Relaxed structures: Zn2SnGeS6

In Zn2SnGeS6, every Zn atom was replaced by Mg, Cu or Cd. Each began in the structure of Zn2SnGeS6, and the atoms and the lattice relaxed within its symmetry.

Zn2SnGeS6 (R3), relaxed in r2SCAN+D3(BJ) (VASP):
{"group": "R3", "cell": {"a": 6.232, "c": 17.843}, "sites": [["Ge", "3a", 0, 0, 0.6644], ["S", "9b", 0.035, 0.3434, 0.2511], ["S", "9b", 0.0394, 0.6828, 0.4164], ["Sn", "3a", 0, 0, 0.3367], ["Zn", "3a", 0, 0, 0.0848], ["Zn", "3a", 0, 0, 0.9115]]}

Mg2SnGeS6 (R3), relaxed in r2SCAN+D3(BJ) (VASP):
{"group": "R3", "cell": {"a": 6.299, "c": 17.154}, "sites": [["Ge", "3a", 0, 0, 0.3452], ["Mg", "3a", 0, 0, 0.1431], ["Mg", "3a", 0, 0, 0.8542], ["S", "9b", 0.0014, 0.7064, 0.2519], ["S", "9b", 0.0346, 0.3409, 0.4163], ["Sn", "3a", 0, 0, 0.6528]]}

Mg2SnGeS6 (R3), relaxed in rev-vdW-DF2 (VASP):
{"group": "R3", "cell": {"a": 6.362, "c": 17.227}, "sites": [["Ge", "3a", 0, 0, 0.6537], ["Mg", "3a", 0, 0, 0.1448], ["Mg", "3a", 0, 0, 0.8581], ["S", "9b", 0.0097, 0.3695, 0.9163], ["S", "9b", 0.0412, 0.6673, 0.4154], ["Sn", "3a", 0, 0, 0.3483]]}

Cu2SnGeS6 (R3), relaxed in rev-vdW-DF2 (VASP):
{"group": "R3", "cell": {"a": 6.137, "c": 18.263}, "sites": [["Cu", "3a", 0, 0, 0.0762], ["Cu", "3a", 0, 0, 0.9241], ["Ge", "3a", 0, 0, 0.335], ["S", "9b", 0.0105, 0.7009, 0.249], ["S", "9b", 0.0148, 0.3644, 0.0842], ["Sn", "3a", 0, 0, 0.665]]}

Cd2SnGeS6 (R3), relaxed in rev-vdW-DF2 (VASP):
{"group": "R3", "cell": {"a": 6.483, "c": 17.648}, "sites": [["Cd", "3a", 0, 0, 0.1205], ["Cd", "3a", 0, 0, 0.878], ["Ge", "3a", 0, 0, 0.3407], ["S", "9b", 0.0251, 0.7244, 0.2508], ["S", "9b", 0.0477, 0.3341, 0.4166], ["Sn", "3a", 0, 0, 0.6584]]}

Cd2SnGeS6 (R3), held on the lattice of Zn2SnGeS6, relaxed in r2SCAN+D3(BJ) (VASP):
{"group": "R3", "cell": {"a": 6.233, "c": 17.839}, "sites": [["Cd", "3a", 0, 0, 0.135], ["Cd", "3a", 0, 0, 0.8697], ["Ge", "3a", 0, 0, 0.6601], ["S", "9b", 0.0465, 0.3346, 0.2513], ["S", "9b", 0.052, 0.6884, 0.4135], ["Sn", "3a", 0, 0, 0.341]]}

Cd2SnGeS6 (R3), held on the lattice of Zn2SnGeS6, relaxed in rev-vdW-DF2 (VASP):
{"group": "R3", "cell": {"a": 6.282, "c": 17.892}, "sites": [["Cd", "3a", 0, 0, 0.1237], ["Cd", "3a", 0, 0, 0.8715], ["Ge", "3a", 0, 0, 0.3397], ["S", "9b", 0.0012, 0.3834, 0.0837], ["S", "9b", 0.0262, 0.7237, 0.2515], ["Sn", "3a", 0, 0, 0.6595]]}
